Computed properties of Mg3CdGe4O8 (Pm)

This crystal was built from Mg3CdZn4O8 (Pm; itself made from MgZnO2 by substitution) by replacing Zn by Ge.

How was it computed?
Our DFT code relaxed the cell in PBE, with our DFT code's soft PAW datasets, plane waves to 420 eV, Gaussian smearing of 0.1 eV. That geometry also served for the hybrid HSE06@PBE (GPAW). A copy was also relaxed with the machine-learned potential SevenNet-0.

Computing times, on virtual CPUs of a shared Intel Xeon (Granite Rapids) server
Method | k-points | One run
PBE (our DFT code) | 4×9×4 | 3.1 min on 2 CPUs
r2SCAN (our DFT code) | 4×9×4 | 6.9 min on 1 CPU
HSE06@PBE (GPAW) | 2×5×2 | not given
SevenNet-0 | n/a | under 1 s on 1 CPU
One run is the wall time to compute the 16-atom cell from scratch, at fixed geometry with those k-points, plus any analysis of its bands, orbitals and charges, which differs between methods.

An atom moved by 1.6 Å as the cell relaxed, so its bonds may not be those that it was built with. The cell's proportions changed by 24% as it relaxed. A machine-learned potential finds that this structure, once disturbed, distorts and gains at least 10 meV per atom.

What does the calculation predict?
Property | Method and value
Band gap (eV) | PBE gives 1.39, HSE06@PBE gives 2.32
Formation energy (eV/atom) | PBE gives −1.590
Volume per atom (Å³) | PBE gives 15.12, SevenNet-0 gives 15.22
Harmonic-mean electron mass (m_e) | PBE gives 0.721

In PBE the gap is nearly direct; the valence edge is mainly O p and Ge s.

What is known of its stability?
At 0 K, SevenNet-0 finds it unstable against strain.

Where are the atoms?
The crystal is monoclinic (Pm). Its primitive cell in extended XYZ format, in Å:
16
Lattice="8.1781 0 0.4893 0 -3.225 0 -1.194 0 -9.2445" pbc="T T T"
O 3.433 -1.613 -5.811
O 7.126 -1.613 -6.527
O 5.399 0 -4.921
O 0.057 0 -4.057
O 6.598 -1.613 -1.258
O 1.761 -1.613 -1.827
O 1.133 0 -6.686
O 4.844 0 -8.213
Mg 5.108 -1.613 -7.125
Mg 7.343 0 -5.287
Mg 0.146 -1.613 -2.896
Ge 0.61 -1.613 -7.891
Ge 2.207 0 -5.085
Ge 4.519 -1.613 -4.146
Ge 5.653 0 -0.723
Cd 3.121 0 -1.579